Computed properties of Ti2Co3Ge (P63/mmc)

This crystal was modelled from Hf2Co3Ge (P63/mmc) by replacing Hf by Ti.

PBEsol: plane-wave DFT (our DFT code), gave the structure
HSE06: hybrid DFT (our DFT code), at the PBEsol geometry
SevenNet-0: machine-learned potential, relaxed for itself
r2SCAN: meta-GGA DFT (VASP), at the PBEsol geometry

Computing times, on virtual CPUs of a shared AMD EPYC server
Method | k-points | One run
PBEsol (our DFT code) | 8×8×5 | 32 s on 1 CPU
r2SCAN (VASP) | 8×8×5 | not given
HSE06 (our DFT code) | 8×8×5 | 40 s on 12 CPUs
HISS (our DFT code) | 8×8×5 | 41 s on 12 CPUs
SevenNet-0 | n/a | under 1 s on 1 CPU
PBEsol+DMFT (w2dynamics) | 8×8×4 | not given
One run is the wall time to compute the 12-atom cell from scratch, at fixed geometry with those k-points, plus any analysis of its bands, orbitals and charges, which differs between methods. DMFT's k-points and times are for primitive cells, which can have fewer atoms, and one run covers its bands and all the iterations of its loop.

The properties listed below are for a state with no moment on Co. HSE06 tends to make a metal's bands too wide and its moments too large, so a GGA is often nearer to measurement. The density of states is a broadened average over interpolated bands, and can be 20% or more from the value at the Fermi level itself.

data_Ti2Co3Ge
_symmetry_space_group_name_H-M 'P63/mmc'
_symmetry_Int_Tables_number 194
_cell_length_a 4.798
_cell_length_b 4.798
_cell_length_c 7.406
_cell_angle_alpha 90
_cell_angle_beta 90
_cell_angle_gamma 120
loop_
_atom_site_label
_atom_site_fract_x
_atom_site_fract_y
_atom_site_fract_z
Co1 0.3464 0.1732 0.25
Ge1 0 0 0
Ti1 0.3333 0.6667 0.0622

At 0 K, PBEsol finds no imaginary vibration at the zone centre.

Property | Method and value
Formation energy (eV/atom) | PBEsol gives −0.530, SevenNet-0 gives −0.521
Volume per atom (Å³) | PBEsol gives 12.31, SevenNet-0 gives 12.88
Bulk modulus (GPa) | PBEsol gives 213, SevenNet-0 gives 193
Density of states within 0.4 eV of E_F (states/eV per atom) | PBEsol gives 1.16, HSE06 gives 0.60, r2SCAN gives 1.02
Shear modulus (GPa) | PBEsol gives 79, SevenNet-0 gives 58
Debye temperature from elasticity (K) | PBEsol gives 462, SevenNet-0 gives 399
Highest phonon at Γ (cm⁻¹) | PBEsol gives 396, SevenNet-0 gives 358

It has no band gap in PBEsol, and the states at the Fermi level are mainly Co d and Ti d. It has none in HSE06 or HISS either. Dynamical mean-field theory (PBEsol+DMFT in w2dynamics; U = 7.3 eV and J = 0.88 eV on Co d; U = 3.7 eV and J = 0.57 eV on Ti d) describes the paramagnet at 600 K. Such results depend on U and J. The paramagnet is a Fermi liquid. It has a mass enhancement of 1.3 and no large unscreened d moment.